Relaxed structures: Sr2ZrRuO6

A uniaxial stress strained Sr2ZrRuO6 along [001]. Positive strain is tensile. The atoms and the rest of the lattice relaxed, so that the only stress is the imposed one.

Sr2ZrRuO6 (I4/m), +0.8% uniaxial strain along [001], spin-polarized, relaxed in PBEsol (Quantum ESPRESSO):
{"group": "I4/m", "cell": {"a": 5.617, "c": 8.137}, "sites": [["O", "4e", 0, 0, 0.2556], ["O", "8h", 0.2005, 0.2877, 0.5], ["Ru", "2b", 0, 0, 0.5], ["Sr", "4d", 0, 0.5, 0.25], ["Zr", "2a", 0, 0, 0]]}

Sr2ZrRuO6 (I4/m), +1.6% uniaxial strain along [001], spin-polarized, relaxed in PBEsol (Quantum ESPRESSO):
{"group": "I4/m", "cell": {"a": 5.605, "c": 8.202}, "sites": [["O", "4e", 0, 0, 0.2556], ["O", "8h", 0.199, 0.2893, 0.5], ["Ru", "2b", 0, 0, 0.5], ["Sr", "4d", 0, 0.5, 0.25], ["Zr", "2a", 0, 0, 0]]}

Sr2ZrRuO6 (I4/m), +2.4% uniaxial strain along [001], spin-polarized, relaxed in PBEsol (Quantum ESPRESSO):
{"group": "I4/m", "cell": {"a": 5.593, "c": 8.266}, "sites": [["O", "4e", 0, 0, 0.2557], ["O", "8h", 0.1977, 0.2908, 0.5], ["Ru", "2b", 0, 0, 0.5], ["Sr", "4d", 0, 0.5, 0.25], ["Zr", "2a", 0, 0, 0]]}

Sr2ZrRuO6 (I4/m), +2.4% uniaxial strain along [001], other dimensions held, spin-polarized, relaxed in PBEsol (Quantum ESPRESSO):
{"group": "I4/m", "cell": {"a": 5.629, "c": 8.266}, "sites": [["O", "4e", 0, 0, 0.2557], ["O", "8h", 0.2003, 0.2882, 0.5], ["Ru", "2b", 0, 0, 0.5], ["Sr", "4d", 0, 0.5, 0.25], ["Zr", "2a", 0, 0, 0]]}
